BiSb5S2Te7 (Cm)

The starting structure is that of Sb2Te3 (R-3m), with 1/6 of the Sb replaced by Bi and 2/9 of the Te replaced by S in one ordered arrangement.

We optimised the atoms and lattice with plane-wave rVV10 in our DFT code, keeping the symmetry. We then ran the hybrid HSE06+D3(BJ) (our DFT code) on the result. For comparison we relaxed it with r2SCAN+D3(BJ) (VASP).

Computing times, on virtual CPUs of a shared AMD EPYC server
Method | k-points | One run
rVV10 (our DFT code) | 7×3×7 | 2.7 min on 2 CPUs
r2SCAN+D3(BJ) (VASP) | 7×3×7 | not given
TASK (GPAW) | 7×3×7 | not given
HISS (our DFT code) | 4×2×4 | 66 s on 6 CPUs
HSE06+D3(BJ) (our DFT code) | 4×2×4 | 67 s on 6 CPUs
One run is the wall time to compute the 15-atom cell from scratch, at fixed geometry with those k-points, plus any analysis of its bands, orbitals and charges, which differs between methods.

Spin-orbit coupling is left out of the properties listed below, though the crystal holds Bi, Sb and Te. The formation energy's elemental references include the S8 molecule. The geometry comes from the rVV10 functional, which tends to make lattice constants too large, by up to about 3%.

Property | rVV10 | HSE06+D3(BJ) | r2SCAN+D3(BJ)
Band gap (eV) | 0.23 | 0.49 | 0.47
Formation energy (eV/atom) | −0.171 | n/a | −0.174
Volume per atom (Å³) | 32.53 | n/a | 31.33
Harmonic-mean electron mass (m_e) | n/a | n/a | 0.207
Harmonic-mean hole mass (m_e) | n/a | n/a | 0.28

The rVV10 gap is so narrow that the bands may be crossed or inverted.

At 0 K, rVV10 finds almost no stiffness against one strain.

The crystal is monoclinic (Cm). Its primitive cell in extended XYZ format, in Å:
15
Lattice="0 4.3199 0 -2.4105 0 10.0616 11.2077 -2.1599 0.0835" pbc="T T T"
S 7.724 0 6.759
S 3.774 2.16 0.053
Sb 6.425 2.16 8.067
Sb 2.579 0 1.779
Sb 2.438 0 8.253
Sb 9.942 0 2.158
Sb -1.258 2.16 8.008
Te 3.709 2.16 6.525
Te 8.64 2.16 3.838
Te 11.195 2.16 0.101
Te 0.055 0 6.31
Te 4.935 0 3.774
Te 5.156 0 9.956
Te 1.364 2.16 3.569
Bi 6.112 2.16 1.948